Relaxed structures: CdMnS2

One point defect at a time was put into CdMnS2: Mn vacancy; Cd vacancy. The perfect cell has 28 atoms. Its lattice was held, and the atoms relaxed.

A neutral Mn vacancy in CdMnS2 (R3m), 28-atom cell, spin-polarized, relaxed in PBEsol (Quantum ESPRESSO):
{"group": "R3", "cell": {"a": 10.655, "c": 19.547}, "sites": [["Cd", "3a", 0, 0, 0.1446], ["Cd", "9b", 0.044, 0.2264, 0.809], ["Cd", "9b", 0.14, 0.7141, 0.1457], ["Mn", "9b", 0.0481, 0.2372, 0.3093], ["Mn", "9b", 0.139, 0.7076, 0.6417], ["S", "3a", 0, 0, 0.2753], ["S", "3a", 0, 0, 0.7552], ["S", "9b", 0.0421, 0.237, 0.9411], ["S", "9b", 0.0464, 0.2367, 0.4297], ["S", "9b", 0.1221, 0.7199, 0.2731], ["S", "9b", 0.1459, 0.7174, 0.7615]]}

A neutral Cd vacancy in CdMnS2 (R3m), 28-atom cell, spin-polarized, relaxed in PBEsol (Quantum ESPRESSO):
{"group": "R3", "cell": {"a": 10.655, "c": 19.547}, "sites": [["Cd", "9b", 0.0607, 0.2482, 0.6647], ["Cd", "9b", 0.136, 0.7194, 0.998], ["Mn", "3a", 0, 0, 0.4992], ["Mn", "9b", 0.0461, 0.2329, 0.1666], ["Mn", "9b", 0.1433, 0.7143, 0.5025], ["S", "3a", 0, 0, 0.1344], ["S", "3a", 0, 0, 0.6197], ["S", "9b", 0.0483, 0.2397, 0.7969], ["S", "9b", 0.0507, 0.2398, 0.2866], ["S", "9b", 0.1418, 0.7148, 0.1305], ["S", "9b", 0.1585, 0.7095, 0.6193]]}
